Relaxed structures: YTaO4

In YTaO4, one Ta atom in 4 was replaced by Fe, Pd or Te. All runs used one cell of 24 atoms, in which the atoms and the lattice relaxed.

Fe substituting for Ta in YTaO4 (C2/c), 1 in 4, spin-polarized, relaxed in r2SCAN:
24
Lattice="0.2229 -5.4635 3.8461 0.2268 5.4628 3.8449 -6.876 -0.0025 -0.0461" pbc="T T T"
O -2.449 -0.363 0.84
Fe -4.234 1.011 0.93
O -6.059 -0.377 1.02
O -4.482 -2.255 2.469
O -1.03 3.185 2.472
O -4.138 0.423 2.675
Ta -5.854 -1.066 2.817
Y -5.823 4.028 2.84
Y -2.44 -1.433 2.864
O -0.748 0.349 3.015
O -3.779 3.209 3.234
O -0.355 -2.278 3.279
O -6.095 2.301 4.405
O -2.77 -3.308 4.508
O -5.648 -0.351 4.634
Y -0.579 -4.058 4.799
Ta -0.58 1.097 4.798
Y -4.018 1.465 4.774
O -2.393 -0.351 4.918
O -5.263 -3.318 5.041
O -1.94 2.306 5.141
O -0.42 0.348 6.583
Ta -2.186 -1.064 6.731
O -3.901 0.425 6.877

Fe substituting for Ta in YTaO4 (C2/c), 1 in 4, spin-polarized, relaxed in PBEsol:
24
Lattice="0.2225 -5.427 3.8409 0.2225 5.427 3.8409 -6.822 0 -0.0451" pbc="T T T"
O -2.456 -0.35 0.853
Fe -4.21 0.985 0.929
O -5.967 -0.351 1.005
O -4.445 -2.257 2.471
O -1.023 3.161 2.463
O -4.115 0.414 2.691
Ta -5.8 -1.042 2.815
Y -5.778 3.998 2.834
Y -2.421 -1.429 2.865
O -0.733 0.343 2.994
O -3.754 3.17 3.228
O -0.354 -2.266 3.281
O -6.05 2.304 4.402
O -2.749 -3.286 4.494
O -5.612 -0.339 4.642
Y -0.577 -4.019 4.792
Ta -0.577 1.076 4.793
Y -3.988 1.46 4.77
O -2.365 -0.339 4.898
O -5.228 -3.287 5.046
O -1.927 2.304 5.138
O -0.422 0.343 6.591
Ta -2.177 -1.042 6.725
O -3.862 0.414 6.849

Fe substituting for Ta in YTaO4 (C2/c), 1 in 4, spin-polarized, relaxed in HSE06:
24
Lattice="0.1885 -5.477 3.8433 0.2519 5.4674 3.8259 -6.8866 -0.0398 -0.0371" pbc="T T T"
O -2.493 -0.325 0.841
Fe -4.129 1.013 0.935
O -6.23 -0.503 1.035
O -4.499 -2.274 2.455
O -1.009 3.19 2.464
O -4.15 0.379 2.665
Y -2.456 -1.443 2.846
Ta -5.889 -1.114 2.809
Y -5.83 3.994 2.846
O -0.777 0.348 3.025
O -3.767 3.216 3.222
O -0.362 -2.292 3.285
O -6.088 2.235 4.384
O -2.748 -3.292 4.491
O -5.677 -0.388 4.636
Y -0.57 -4.083 4.791
Ta -0.567 1.09 4.787
Y -4.014 1.442 4.755
O -2.423 -0.37 4.916
O -5.249 -3.418 5.028
O -1.935 2.297 5.117
O -0.452 0.329 6.569
Ta -2.202 -1.08 6.71
O -3.906 0.419 6.9

Pd substituting for Ta in YTaO4 (C2/c), 1 in 4, spin-polarized, relaxed in r2SCAN:
24
Lattice="0.2218 -5.4561 3.891 0.2218 5.4561 3.891 -6.8974 0 -0.0396" pbc="T T T"
O -2.531 -0.351 0.831
Pd -4.255 0.919 0.948
O -5.98 -0.351 1.065
O -4.503 -2.261 2.517
O -1.04 3.178 2.526
O -4.145 0.379 2.84
Y -2.449 -1.457 2.93
Ta -5.868 -1.066 2.905
Y -5.84 3.999 2.857
O -0.728 0.344 3.045
O -0.352 -2.278 3.301
O -3.786 3.195 3.27
O -2.696 -3.197 4.548
O -6.129 2.307 4.471
O -5.713 -0.343 4.714
Y -4.034 1.502 4.839
Y -0.585 -4.026 4.859
Ta -0.585 1.082 4.859
O -2.354 -0.343 4.964
O -5.372 -3.197 5.13
O -1.939 2.307 5.207
O -0.442 0.344 6.672
Ta -2.199 -1.066 6.773
O -3.922 0.379 6.838

Pd substituting for Ta in YTaO4 (C2/c), 1 in 4, spin-polarized, relaxed in PBEsol:
24
Lattice="0.2167 -5.4204 3.8811 0.2167 5.4204 3.8811 -6.8576 0 -0.0328" pbc="T T T"
O -2.527 -0.345 0.841
Pd -4.232 0.906 0.95
O -5.937 -0.345 1.059
O -4.475 -2.259 2.513
O -1.033 3.146 2.514
O -4.131 0.377 2.844
Y -2.439 -1.453 2.928
Ta -5.835 -1.053 2.906
Y -5.807 3.968 2.853
O -0.723 0.334 3.028
O -0.357 -2.274 3.299
O -3.772 3.161 3.267
O -2.681 -3.167 4.541
O -6.096 2.306 4.463
O -5.687 -0.33 4.719
Y -0.586 -3.998 4.847
Ta -0.586 1.068 4.847
Y -4.015 1.492 4.831
O -2.343 -0.33 4.943
O -5.349 -3.167 5.121
O -1.934 2.306 5.199
O -0.449 0.334 6.667
Ta -2.195 -1.053 6.755
O -3.899 0.377 6.817

Pd substituting for Ta in YTaO4 (C2/c), 1 in 4, spin-polarized, relaxed in HSE06:
24
Lattice="0.2246 -5.4553 3.8835 0.2246 5.4553 3.8835 -6.8788 0 -0.0455" pbc="T T T"
O -2.535 -0.347 0.832
Pd -4.243 0.915 0.942
O -5.951 -0.347 1.052
O -4.488 -2.252 2.505
O -1.035 3.186 2.518
O -4.139 0.383 2.82
Y -5.822 3.992 2.848
Y -2.439 -1.463 2.92
Ta -5.849 -1.057 2.89
O -0.716 0.343 3.034
O -0.348 -2.269 3.296
O -3.773 3.204 3.263
O -2.697 -3.218 4.54
O -6.109 2.299 4.456
O -5.697 -0.342 4.701
Y -0.579 -4.019 4.849
Ta -0.579 1.073 4.849
Y -4.018 1.509 4.826
O -2.34 -0.342 4.951
O -5.34 -3.218 5.112
O -1.928 2.299 5.196
O -0.442 0.343 6.663
Ta -2.188 -1.057 6.762
O -3.898 0.383 6.832

Te substituting for Ta in YTaO4 (C2/c), 1 in 4, spin-polarized, relaxed in r2SCAN:
24
Lattice="0.198 -5.498 3.8725 0.198 5.498 3.8725 -7.0093 0 0.0091" pbc="T T T"
O -2.421 -0.389 0.803
Te -4.331 1.105 0.974
O -6.242 -0.389 1.145
O -1.065 3.179 2.541
O -4.592 -2.274 2.555
O -4.16 0.359 2.845
Y -2.481 -1.44 2.9
Ta -6.015 -1.129 2.933
Y -5.984 4.058 2.92
O -0.81 0.348 3.062
O -0.391 -2.319 3.271
O -3.873 3.224 3.265
O -2.729 -3.166 4.518
O -6.245 2.301 4.496
O -5.842 -0.351 4.703
Y -0.629 -4.079 4.842
Ta -0.629 1.112 4.842
Y -4.133 1.487 4.846
O -2.425 -0.351 4.99
O -5.537 -3.166 5.174
O -2.022 2.301 5.197
O -0.447 0.348 6.622
Ta -2.252 -1.129 6.76
O -4.106 0.359 6.848

Te substituting for Ta in YTaO4 (C2/c), 1 in 4, spin-polarized, relaxed in PBEsol:
24
Lattice="0.1963 -5.4623 3.8659 0.1963 5.4623 3.8659 -6.9582 0 0.0095" pbc="T T T"
O -2.444 -0.366 0.815
Te -4.3 1.09 0.972
O -6.155 -0.366 1.13
O -1.055 3.152 2.539
O -4.556 -2.283 2.553
Y -2.464 -1.44 2.895
Ta -5.962 -1.109 2.933
O -4.152 0.329 2.856
Y -5.94 4.022 2.916
O -0.789 0.338 3.038
O -0.39 -2.31 3.262
O -3.847 3.179 3.257
O -2.693 -3.121 4.51
O -6.197 2.298 4.488
O -5.813 -0.338 4.715
Y -0.624 -4.039 4.834
Ta -0.624 1.092 4.834
Y -4.103 1.477 4.838
O -2.394 -0.338 4.962
O -5.514 -3.121 5.167
O -2.009 2.298 5.189
O -0.46 0.338 6.629
Ta -2.245 -1.109 6.744
O -4.055 0.329 6.82

Te substituting for Ta in YTaO4 (C2/c), 1 in 4, spin-polarized, relaxed in HSE06:
24
Lattice="0.2007 -5.4929 3.8702 0.2007 5.4929 3.8702 -6.991 0 0.0033" pbc="T T T"
O -2.42 -0.386 0.805
Te -4.319 1.094 0.97
O -6.218 -0.386 1.134
O -4.579 -2.262 2.548
O -1.061 3.183 2.538
O -4.156 0.364 2.837
Y -2.472 -1.445 2.895
Ta -5.999 -1.117 2.924
Y -5.966 4.048 2.914
O -0.796 0.345 3.055
O -0.385 -2.31 3.268
O -3.859 3.231 3.261
O -2.724 -3.176 4.513
O -6.226 2.29 4.486
O -5.832 -0.35 4.699
Y -0.623 -4.072 4.838
Ta -0.623 1.1 4.838
Y -4.118 1.494 4.84
O -2.405 -0.35 4.981
O -5.513 -3.176 5.166
O -2.011 2.29 5.194
O -0.45 0.345 6.622
Ta -2.238 -1.117 6.756
O -4.081 0.364 6.843
